Relaxed structures: CuZnO2

Films of CuZnO2 with (11-20) faces were cut to different thicknesses. Each has the bulk's composition, and bare surfaces. The in-plane lattice was held at the bulk's, and all atoms relaxed.

The (11-20) surface of CuZnO2 (P3m1), 4.8 Å film, relaxed in PBEsol (VASP):
12
Lattice="5.2549 0 0 0 5.5133 0 0 0 16.1835" pbc="T T F"
O 0.769 2.686 6.544
O 3.291 4.796 6.465
Zn 2.589 3.072 6.699
Cu 5.004 4.182 6.752
Zn 2.599 0.141 8.092
Cu 0.214 1.695 8.092
O 3.356 1.926 8.092
O 0.575 5.358 8.092
Cu 5.004 4.182 9.432
Zn 2.589 3.072 9.484
O 0.769 2.686 9.639
O 3.291 4.796 9.718

The (11-20) surface of CuZnO2 (P3m1), 6.4 Å film, relaxed in PBEsol (VASP):
16
Lattice="5.2549 0 0 0 5.5133 0 0 0 17.7753" pbc="T T F"
O 3.304 4.755 6.404
O 0.768 2.705 6.549
Zn 2.596 3.057 6.775
Cu 5.028 4.209 6.758
Zn 2.602 0.093 7.989
O 0.577 5.396 8.034
Cu 0.119 1.777 8.065
O 3.286 1.899 8.14
O 3.286 4.656 9.635
O 0.577 2.64 9.741
Cu 0.119 4.533 9.71
Zn 2.602 2.849 9.786
Zn 2.596 0.3 11
Cu 5.028 1.453 11.017
O 0.768 5.461 11.227
O 3.304 1.998 11.372

The (11-20) surface of CuZnO2 (P3m1), 8.0 Å film, relaxed in PBEsol (VASP):
20
Lattice="5.2549 0 0 0 5.5133 0 0 0 19.367" pbc="T T F"
O 3.31 4.744 6.428
O 0.756 2.706 6.563
Zn 2.582 3.048 6.727
Cu 5.039 4.227 6.802
Zn 2.605 0.06 8.037
O 0.6 5.439 8.049
Cu 0.086 1.775 8.079
O 3.302 1.871 8.073
O 0.618 2.699 9.684
Zn 2.645 2.792 9.684
Cu 0.028 4.594 9.684
O 3.223 4.658 9.684
Zn 2.605 0.06 11.33
Cu 0.086 1.775 11.288
O 3.302 1.871 11.294
O 0.6 5.439 11.318
Zn 2.582 3.048 12.64
Cu 5.039 4.227 12.565
O 0.756 2.706 12.804
O 3.31 4.744 12.939

The (11-20) surface of CuZnO2 (P3m1), 9.6 Å film, relaxed in PBEsol (VASP):
24
Lattice="5.2549 0 0 0 5.5133 0 0 0 20.9588" pbc="T T F"
O 3.311 4.74 6.4
O 0.765 2.704 6.598
Zn 2.592 3.048 6.754
Cu 5.035 4.224 6.795
Zn 2.593 0.064 7.998
O 0.594 5.444 8.042
Cu 0.075 1.77 8.103
O 3.3 1.865 8.1
O 3.239 4.631 9.62
O 0.623 2.736 9.696
Zn 2.639 2.776 9.729
Cu 0.027 4.59 9.688
Zn 2.639 0.02 11.23
Cu 0.027 1.833 11.271
O 3.239 1.874 11.339
O 0.623 5.493 11.263
O 0.594 2.687 12.916
Cu 0.075 4.527 12.855
O 3.3 4.622 12.859
Zn 2.593 2.821 12.96
Zn 2.592 0.291 14.205
Cu 5.035 1.467 14.164
O 0.765 5.461 14.361
O 3.311 1.983 14.558
